Relaxed structures: HfTiV2O8

Biaxial strain was applied to HfTiV2O8 in the (010) plane. Positive strain is tensile. Indices refer to the conventional cell of the ordered crystal (Cm). The atoms and the rest of the lattice relaxed, so that the only stress is the imposed one.

HfTiV2O8 (Cm), spin-polarized, relaxed in PBEsol:
{"group": "Cm", "cell": {"a": 10.549, "b": 3.855, "c": 7.475, "beta": 111.55}, "sites": [["Hf", "2a", 0.4961, 0.5, 0.9957], ["O", "2a", 0.0463, 0, 0.7568], ["O", "2a", 0.0491, 0, 0.2889], ["O", "2a", 0.2099, 0, 0.1097], ["O", "2a", 0.2221, 0, 0.6023], ["O", "2a", 0.2798, 0.5, 0.8889], ["O", "2a", 0.3034, 0.5, 0.3969], ["O", "2a", 0.4444, 0, 0.9782], ["O", "2a", 0.4513, 0, 0.4727], ["Ti", "2a", 0.2449, 0, 0.8795], ["V", "2a", 0.2619, 0, 0.3959], ["V", "2a", 0.4907, 0.5, 0.4845]]}

HfTiV2O8 (Cm), -1.2% biaxial strain in the (010) plane, spin-polarized, relaxed in PBEsol:
{"group": "Cm", "cell": {"a": 10.42, "b": 3.886, "c": 7.386, "beta": 111.55}, "sites": [["Hf", "2a", 0.4941, 0.5, 0.9961], ["O", "2a", 0.0446, 0, 0.7568], ["O", "2a", 0.0493, 0, 0.2891], ["O", "2a", 0.2114, 0, 0.1116], ["O", "2a", 0.2221, 0, 0.6033], ["O", "2a", 0.2778, 0.5, 0.8889], ["O", "2a", 0.3018, 0.5, 0.3972], ["O", "2a", 0.4461, 0, 0.9791], ["O", "2a", 0.4533, 0, 0.4725], ["Ti", "2a", 0.2462, 0, 0.8768], ["V", "2a", 0.2629, 0, 0.3924], ["V", "2a", 0.4904, 0.5, 0.4862]]}

HfTiV2O8 (Cm), +1.2% biaxial strain in the (010) plane, spin-polarized, relaxed in PBEsol:
{"group": "Cm", "cell": {"a": 10.673, "b": 3.824, "c": 7.566, "beta": 111.55}, "sites": [["Hf", "2a", 0.4977, 0.5, 0.9947], ["O", "2a", 0.0481, 0, 0.757], ["O", "2a", 0.049, 0, 0.2889], ["O", "2a", 0.2082, 0, 0.1073], ["O", "2a", 0.2229, 0, 0.6014], ["O", "2a", 0.2813, 0.5, 0.8879], ["O", "2a", 0.3043, 0.5, 0.395], ["O", "2a", 0.4429, 0, 0.9794], ["O", "2a", 0.4501, 0, 0.475], ["Ti", "2a", 0.2434, 0, 0.8822], ["V", "2a", 0.2614, 0, 0.3996], ["V", "2a", 0.4906, 0.5, 0.4816]]}

HfTiV2O8 (Cm), +2.4% biaxial strain in the (010) plane, spin-polarized, relaxed in PBEsol:
{"group": "Cm", "cell": {"a": 10.8, "b": 3.792, "c": 7.655, "beta": 111.55}, "sites": [["Hf", "2a", 0.499, 0.5, 0.994], ["O", "2a", 0.0488, 0, 0.2889], ["O", "2a", 0.0498, 0, 0.7578], ["O", "2a", 0.2065, 0, 0.105], ["O", "2a", 0.2227, 0, 0.5998], ["O", "2a", 0.2826, 0.5, 0.8871], ["O", "2a", 0.3056, 0.5, 0.3937], ["O", "2a", 0.4416, 0, 0.9803], ["O", "2a", 0.4492, 0, 0.4775], ["Ti", "2a", 0.2419, 0, 0.8839], ["V", "2a", 0.2614, 0, 0.4025], ["V", "2a", 0.4911, 0.5, 0.4794]]}

HfTiV2O8 (Cm), +2.4% biaxial strain in the (010) plane, other dimensions held, spin-polarized, relaxed in PBEsol:
{"group": "Cm", "cell": {"a": 10.8, "b": 3.855, "c": 7.655, "beta": 111.55}, "sites": [["Hf", "2a", 0.4971, 0.5, 0.9931], ["O", "2a", 0.0472, 0, 0.2886], ["O", "2a", 0.0506, 0, 0.7573], ["O", "2a", 0.206, 0, 0.1051], ["O", "2a", 0.2256, 0, 0.601], ["O", "2a", 0.283, 0.5, 0.8911], ["O", "2a", 0.305, 0.5, 0.395], ["O", "2a", 0.4425, 0, 0.976], ["O", "2a", 0.4486, 0, 0.4752], ["Ti", "2a", 0.2431, 0, 0.8859], ["V", "2a", 0.2623, 0, 0.403], ["V", "2a", 0.4888, 0.5, 0.4788]]}
